Relaxed structures: La2MnGa6

The outermost plane of Ga on both faces of a (111) film of La2MnGa6 was replaced by Al, Ge or Cd. The film has 18 atoms in its cell. They relaxed, at the in-plane lattice that an earlier step gave it.

A (111) film of La2MnGa6, about 10 Å thick (on the ordered crystal's own axes), spin-polarized, relaxed in PBEsol (VASP):
18
Lattice="6.28 0 0 -3.14 5.4386 0 0 0 21.0119" pbc="T T F"
Ga 0 1.54 6.56
Ga -1.806 4.669 6.56
Ga 1.806 4.669 6.56
La 3.14 1.813 6.69
Mn 0 3.626 7.915
Ga 3.14 0.25 9.338
Ga 1.786 2.595 9.338
Ga 4.494 2.595 9.338
La 0 0 9.363
La 0 3.626 11.649
Ga 1.786 1.031 11.674
Ga 4.494 1.031 11.674
Ga 3.14 3.376 11.674
Mn 0 0 13.097
La 3.14 1.813 14.322
Ga 0 2.086 14.452
Ga -1.334 4.396 14.452
Ga 1.334 4.396 14.452

A (111) film of La2MnGa6, about 10 Å thick (on the ordered crystal's own axes), with Al for the outermost Ga, spin-polarized, relaxed in PBEsol (VASP):
18
Lattice="6.28 0 0 -3.14 5.4386 0 0 0 20.9162" pbc="T T F"
Al 0 1.587 6.492
Al -1.766 4.645 6.492
Al 1.766 4.645 6.492
La 3.14 1.813 6.646
Mn 0 3.626 7.945
La 0 0 9.304
Ga 3.14 0.254 9.286
Ga 1.79 2.592 9.286
Ga 4.49 2.592 9.286
Ga 1.79 1.033 11.63
Ga 4.49 1.033 11.63
Ga 3.14 3.372 11.63
La 0 3.626 11.612
Mn 0 0 12.971
La 3.14 1.813 14.27
Al 0 2.039 14.424
Al -1.374 4.419 14.424
Al 1.374 4.419 14.424

A (111) film of La2MnGa6, about 10 Å thick (on the ordered crystal's own axes), with Ge for the outermost Ga, spin-polarized, relaxed in PBEsol (VASP):
18
Lattice="6.28 0 0 -3.14 5.4386 0 0 0 20.9162" pbc="T T F"
Ge 0 1.487 6.444
Ge -1.852 4.695 6.444
Ge 1.853 4.695 6.444
La 3.14 1.813 6.611
Mn 0 3.626 7.79
La 0 0 9.27
Ga 3.14 0.239 9.315
Ga 1.777 2.6 9.315
Ga 4.503 2.6 9.315
Ga 1.777 1.026 11.601
Ga 4.503 1.026 11.601
Ga 3.14 3.386 11.601
La 0 3.626 11.647
Mn 0 0 13.127
La 3.14 1.813 14.305
Ge 0 2.139 14.472
Ge -1.287 4.369 14.472
Ge 1.287 4.369 14.472

A (111) film of La2MnGa6, about 10 Å thick (on the ordered crystal's own axes), with Cd for the outermost Ga, spin-polarized, relaxed in PBEsol (VASP):
18
Lattice="6.28 0 0 -3.14 5.4386 0 0 0 20.9162" pbc="T T F"
Cd 0 1.764 5.942
Cd -1.612 4.557 5.942
Cd 1.612 4.557 5.942
La 3.14 1.813 6.748
Mn 0 3.626 7.962
La 0 0 9.089
Ga 3.14 0.231 9.352
Ga 1.77 2.604 9.352
Ga 4.51 2.604 9.352
Ga 1.77 1.022 11.564
Ga 4.51 1.022 11.564
Ga 3.14 3.395 11.564
La 0 3.626 11.827
Mn 0 0 12.954
La 3.14 1.813 14.169
Cd 0 1.862 14.974
Cd -1.528 4.508 14.974
Cd 1.528 4.508 14.974
